Crystal record: SnHg3S4 (Pmm2)

SnHg3S4 was modelled from SnHg3S4 (I-42m) by rearranging the Sn and Hg atoms into a pattern of space group Aem2.

PBEsol: plane-wave DFT (VASP), gave the structure
HSE06: hybrid DFT (VASP), at the PBEsol geometry
SevenNet-0: machine-learned potential, relaxed for itself

Computing times, on virtual CPUs of a shared Intel Xeon server
Method | k-points | One run
PBEsol (VASP) | 5×5×4 | 3.3 min on 4 CPUs
r2SCAN (VASP) | 5×5×4 | 4.9 min on 8 CPUs
HSE06 (VASP) | 3×3×2 | 8.8 min on 16 CPUs
SevenNet-0 | n/a | under 1 s on 1 CPU
One run is the wall time to compute the 16-atom cell from scratch, at fixed geometry with those k-points, plus any analysis of its bands, orbitals and charges, which differs between methods.

A machine-learned potential finds that this structure, once disturbed, distorts and gains at least 18 meV per atom. Spin-orbit coupling is left out of the properties listed below, though the crystal holds Hg. The formation energy's elemental references include the S8 molecule.

data_SnHg3S4
_symmetry_space_group_name_H-M 'Pmm2'
_symmetry_Int_Tables_number 25
_cell_length_a 4.201
_cell_length_b 8.649
_cell_length_c 5.991
_cell_angle_alpha 90
_cell_angle_beta 90
_cell_angle_gamma 90
loop_
_atom_site_label
_atom_site_fract_x
_atom_site_fract_y
_atom_site_fract_z
S1 0 0 0.7393
S2 0 0.5 0.7917
S3 0.5 0.2353 0.2387
Hg1 0 0.235 0.9977
Sn1 0.5 0.5 0.503
Hg2 0.5 0 0.4932

Property | Method and value
Band gap (eV) | PBEsol gives 0.31, HSE06 gives 1.02
Formation energy (eV/atom) | PBEsol gives −0.151, SevenNet-0 gives −0.161
Volume per atom (Å³) | PBEsol gives 27.21, SevenNet-0 gives 28.65
Bulk modulus (GPa) | SevenNet-0 gives 44

In PBEsol the valence edge is mainly S p and Sn s; the conduction edge is mainly Hg s, S p and S s. Local-orbital PBEsol in the program SIESTA disagrees on the formation energy, giving −0.382 eV/atom.

At 0 K, SevenNet-0 finds no imaginary vibration at the zone centre. In PBEsol another ordering, of space group Fmm2, lies 4 meV/atom lower.